Crystal record: Ge3CSi6 (Cm)

This crystal was derived from Ge2Si3 (Cm; itself made from Si by substitution) by replacing 25% of the Ge by C in an ordered pattern.

GPAW relaxed the cell in PBEsol, with GPAW's PBE PAW data sets, plane waves to 500 eV, Gaussian smearing of 0.1 eV. A copy was also relaxed with the machine-learned potential SevenNet-0.

Computing times, on virtual CPUs of a shared server
Method | k-points | One run
PBEsol (GPAW) | 8×8×8 | 4.7 min on 8 CPUs
SevenNet-0 | n/a | under 1 s on 1 CPU
One run is the wall time to compute the 10-atom cell from scratch, at fixed geometry with those k-points, plus any analysis of its bands, orbitals and charges, which differs between methods.

The density of states is a broadened average over interpolated bands, and can be 20% or more from the value at the Fermi level itself. The formation energy's elemental references include diamond-cubic C.

The crystal is monoclinic, Cm (No. 8), with a = 12.414 Å, b = 3.758 Å, c = 9.218 Å, β = 119.5°. Its sites are Si 2a (0.8018, 0, 0.459), 2a (0.2062, 0, 0.296), 2a (0.7677, 0, 0.690), 2a (0.2003, 0, 0.038), 2a (0.0086, 0, 0.265), 2a (0.4075, 0, 0.109); C 2a (0.6024, 0, 0.652); Ge 2a (0.0185, 0, 0.534), 2a (0.3893, 0, 0.839), 2a (0.5978, 0, 0.868).

Formation energy (eV/atom): PBEsol gives 0.168, SevenNet-0 gives 0.182
Volume per atom (Å³): PBEsol gives 18.72, SevenNet-0 gives 19.06
Bulk modulus (GPa): SevenNet-0 gives 77
Density of states within 0.4 eV of E_F (states/eV per atom): PBEsol gives 0.05

It has no band gap in PBEsol, and the states at the Fermi level are mainly Si p and Ge p. The tight-binding model GFN1-xTB disagrees on the volume per atom, giving 20.40 Å³.

At 0 K, SevenNet-0 finds no imaginary vibration in a supercell of 40 atoms. In PBEsol it is unstable against its elements.